Tetragonal ZrCrN2 from first principles

This crystal was built from ZrTiN2 (C2/m; itself made from TiN by substitution) by relaxing it anew from a structure of space group P4/mmm, then replacing Ti by Cr.

Method
PBEsol: plane-wave DFT (GPAW), gave the structure
PET-OMat-S: machine-learned potential, relaxed for itself
MS2: meta-GGA DFT (VASP), relaxed for itself
LDA: plane-wave DFT (VASP), relaxed for itself

Computing times, on virtual CPUs of a shared server
Method | k-points | One run
PBEsol (GPAW) | 12×12×9 | 2.2 min on 8 CPUs
LDA (VASP) | 12×12×9 | not given
MS2 (VASP) | 12×12×9 | not given
PET-OMat-S | n/a | under 1 s on 1 CPU
One run is the wall time to compute the 4-atom cell from scratch, at fixed geometry with those k-points, plus any analysis of its bands, orbitals and charges, which differs between methods.

The Fermi velocity is from interpolated bands, which at times puts it 10 to 20% too low. The density of states is a broadened average over interpolated bands, and can be 20% or more from the value at the Fermi level itself. Bulk ZrCrN2 was computed with parallel spins. At its relaxed geometry under PBEsol, one antiparallel start ends about 225 meV per magnetic atom higher, and no other order was tried.

Properties
Property | PBEsol | PET-OMat-S | MS2 | LDA
Formation energy (eV/atom) | n/a | −1.063 | −1.229 | −1.305
Spin moment per atom (μB) | 0.71 | n/a | 0.65 | 0.67
Volume per atom (Å³) | 10.49 | 10.90 | 10.67 | 10.29
Bulk modulus (GPa) | n/a | 202 | n/a | n/a
Density of states at E_F (states/eV per atom) | 0.35 | n/a | 0.33 | 0.39
Mean Fermi velocity (10⁵ m/s) | 5.8 | n/a | 6.0 | 5.3

It has no band gap in PBEsol, and the states at the Fermi level are mainly Cr d.

Stability
At 0 K, PET-OMat-S finds no imaginary vibration in a supercell of 32 atoms.

Structure
The crystal is tetragonal (P4/mmm). Its primitive cell in POSCAR format:
ZrCrN2
1.0
0 3.1061 0
0 0 3.1061
4.351 0 0
N Cr Zr
2 1 1
Direct
0 0 0.5
0.5 0.5 0
0.5 0.5 0.5
0 0 0